Computed properties of Zr4HfS10 (Immm)

This crystal was derived from Zr4TiO10 (Immm; itself made from ZrO2 by substitution) by replacing Ti by Hf, then replacing O by S.

We optimised the atoms and lattice with plane-wave r2SCAN in our DFT code, keeping the symmetry. We then ran the hybrid HSE06 (our DFT code) on the result. For comparison we relaxed it with PBEsol (our DFT code).

Computing times, on virtual CPUs of a shared Intel Xeon (Granite Rapids) server
Method | k-points | One run
r2SCAN (our DFT code) | 7×7×7 | 4.5 min on 2 CPUs
r2SCAN (VASP) | 7×7×7 | not given
PBEsol (our DFT code) | 7×7×7 | 3.3 min on 1 CPU
r2SCAN+D3(BJ) (our DFT code) | 7×7×7 | 4 min on 1 CPU
HSE06 (our DFT code) | 4×4×4 | 4.6 min on 4 CPUs
One run is the wall time to compute the 15-atom cell from scratch, at fixed geometry with those k-points, plus any analysis of its bands, orbitals and charges, which differs between methods.

A machine-learned potential finds that this structure, once disturbed, distorts and gains at least 253 meV per atom. The formation energy's elemental references include the S8 molecule. The density of states is a broadened average over interpolated bands, and can be 20% or more from the value at the Fermi level itself.

Orthorhombic, Immm (No. 71), with a = 4.427 Å, b = 6.249 Å, c = 22.050 Å
S 8l (0, 0.250, 0.0992), 8l (0, 0.250, 0.3001), 4h (1/2, 0.247, 0)
Hf 2a (0, 0, 0)
Zr 4i (0, 0, 0.1998), 4i (0, 0, 0.4004)

Band gap (eV): r2SCAN gives 0.11, HSE06 gives 0.53, PBEsol gives 0.00
Formation energy (eV/atom): r2SCAN gives −1.515, PBEsol gives −1.346
Volume per atom (Å³): r2SCAN gives 20.33, PBEsol gives 19.68
Density of states within 0.4 eV of E_F (states/eV per atom): PBEsol gives 0.31

The r2SCAN gap is so narrow that the bands may be crossed or inverted. The machine-learned potential SevenNet-l3i5 has no result, as it relaxes the crystal to another structure.